Relaxed structures: AgGaTe2

In AgGaTe2, every Ga atom was replaced by Al or In. Each began in the structure of AgGaTe2, and the atoms and the lattice relaxed within its symmetry.

AgAlTe2 (I-42d), held on the lattice of AgGaTe2, relaxed in r2SCAN (VASP):
{"group": "I-42d", "cell": {"a": 6.356, "c": 12.138}, "sites": [["Ag", "4a", 0, 0, 0], ["Al", "4b", 0, 0, 0.5], ["Te", "8d", 0.2285, 0.25, 0.625]]}
